Relaxed structures: Fe2PdPtTe8

Biaxial strain was applied to Fe2PdPtTe8 in the (001) plane. Positive strain is tensile. Indices refer to the conventional cell of the ordered crystal (C2/m). The atoms and the rest of the lattice relaxed, so that the only stress is the imposed one.

Fe2PdPtTe8 (C2/m), spin-polarized, relaxed in PBEsol (Quantum ESPRESSO) (doubtful):
{"group": "C2/m", "cell": {"a": 10.595, "b": 7.73, "c": 8.559, "beta": 127.38}, "sites": [["Fe", "4e", 0.25, 0.25, 0], ["Pd", "2d", 0, 0.5, 0.5], ["Pt", "2c", 0, 0, 0.5], ["Te", "4i", 0.0486, 0.5, 0.8525], ["Te", "4i", 0.0491, 0, 0.8507], ["Te", "8j", 0.2203, 0.2499, 0.682]]}

Fe2PdPtTe8 (C2/m), spin-polarized, relaxed in r2SCAN (VASP) (doubtful):
{"group": "C2/m", "cell": {"a": 11.234, "b": 7.837, "c": 8.797, "beta": 128.94}, "sites": [["Fe", "4e", 0.25, 0.25, 0], ["Pd", "2d", 0, 0.5, 0.5], ["Pt", "2c", 0, 0, 0.5], ["Te", "4i", 0.05, 0.5, 0.847], ["Te", "4i", 0.0502, 0, 0.8448], ["Te", "8j", 0.2109, 0.2493, 0.6778]]}

Fe2PdPtTe8 (C2/m), -1% biaxial strain in the (001) plane, spin-polarized, relaxed in PBEsol (Quantum ESPRESSO) (doubtful):
{"group": "C2/m", "cell": {"a": 10.49, "b": 7.652, "c": 8.539, "beta": 126.55}, "sites": [["Fe", "4e", 0.25, 0.25, 0], ["Pd", "2d", 0, 0.5, 0.5], ["Pt", "2c", 0, 0, 0.5], ["Te", "4i", 0.0477, 0.5, 0.852], ["Te", "4i", 0.0481, 0, 0.85], ["Te", "8j", 0.2218, 0.25, 0.683]]}

Fe2PdPtTe8 (C2/m), -1% biaxial strain in the (001) plane, spin-polarized, relaxed in r2SCAN (VASP) (doubtful):
{"group": "C2/m", "cell": {"a": 11.121, "b": 7.758, "c": 8.757, "beta": 128.12}, "sites": [["Fe", "4e", 0.25, 0.25, 0], ["Pd", "2d", 0, 0.5, 0.5], ["Pt", "2c", 0, 0, 0.5], ["Te", "4i", 0.0487, 0.5, 0.8471], ["Te", "4i", 0.049, 0, 0.8447], ["Te", "8j", 0.2122, 0.2496, 0.6785]]}

Fe2PdPtTe8 (C2/m), +1% biaxial strain in the (001) plane, spin-polarized, relaxed in PBEsol (Quantum ESPRESSO) (doubtful):
{"group": "C2/m", "cell": {"a": 10.702, "b": 7.806, "c": 8.585, "beta": 128.17}, "sites": [["Fe", "4e", 0.25, 0.25, 0], ["Pd", "2c", 0, 0, 0.5], ["Pt", "2d", 0, 0.5, 0.5], ["Te", "4i", 0.0495, 0, 0.8528], ["Te", "4i", 0.0501, 0.5, 0.8511], ["Te", "8j", 0.2188, 0.2502, 0.6812]]}

Fe2PdPtTe8 (C2/m), +1% biaxial strain in the (001) plane, spin-polarized, relaxed in r2SCAN (VASP) (doubtful):
{"group": "C2/m", "cell": {"a": 11.346, "b": 7.915, "c": 8.883, "beta": 129.21}, "sites": [["Fe", "4e", 0.25, 0.25, 0], ["Pd", "2c", 0, 0, 0.5], ["Pt", "2d", 0, 0.5, 0.5], ["Te", "4i", 0.0461, 0, 0.8389], ["Te", "4i", 0.048, 0.5, 0.8395], ["Te", "8j", 0.2091, 0.2526, 0.6745]]}

Fe2PdPtTe8 (C2/m), +2% biaxial strain in the (001) plane, spin-polarized, relaxed in PBEsol (Quantum ESPRESSO) (doubtful):
{"group": "C2/m", "cell": {"a": 10.809, "b": 7.884, "c": 8.599, "beta": 128.83}, "sites": [["Fe", "4e", 0.25, 0.25, 0], ["Pd", "2d", 0, 0.5, 0.5], ["Pt", "2c", 0, 0, 0.5], ["Te", "4i", 0.1977, 0, 0.1471], ["Te", "4i", 0.1998, 0.5, 0.1486], ["Te", "8j", 0.0366, 0.2496, 0.3194]]}

Fe2PdPtTe8 (C2/m), +2% biaxial strain in the (001) plane, spin-polarized, relaxed in r2SCAN (VASP) (doubtful):
{"group": "C2/m", "cell": {"a": 11.459, "b": 7.993, "c": 8.911, "beta": 129.84}, "sites": [["Fe", "4e", 0.25, 0.25, 0], ["Pd", "2d", 0, 0.5, 0.5], ["Pt", "2c", 0, 0, 0.5], ["Te", "4i", 0.0481, 0.5, 0.84], ["Te", "4i", 0.0493, 0, 0.8399], ["Te", "8j", 0.2073, 0.2473, 0.6737]]}

Fe2PdPtTe8 (C2/m), +2% biaxial strain in the (001) plane, other dimensions held, spin-polarized, relaxed in PBEsol (Quantum ESPRESSO) (doubtful):
{"group": "C2/m", "cell": {"a": 10.808, "b": 7.884, "c": 8.618, "beta": 127.89}, "sites": [["Fe", "4e", 0.25, 0.25, 0], ["Pd", "2c", 0, 0, 0.5], ["Pt", "2d", 0, 0.5, 0.5], ["Te", "4i", 0.0522, 0, 0.8547], ["Te", "4i", 0.0525, 0.5, 0.8525], ["Te", "8j", 0.215, 0.2504, 0.6791]]}

Fe2PdPtTe8 (C2/m), +2% biaxial strain in the (001) plane, other dimensions held, spin-polarized, relaxed in r2SCAN (VASP) (doubtful):
{"group": "C2/m", "cell": {"a": 11.459, "b": 7.993, "c": 8.865, "beta": 129.48}, "sites": [["Fe", "4e", 0.25, 0.25, 0], ["Pd", "2c", 0, 0, 0.5], ["Pt", "2d", 0, 0.5, 0.5], ["Te", "4i", 0.0488, 0, 0.8419], ["Te", "4i", 0.0503, 0.5, 0.8421], ["Te", "8j", 0.2062, 0.2527, 0.6713]]}
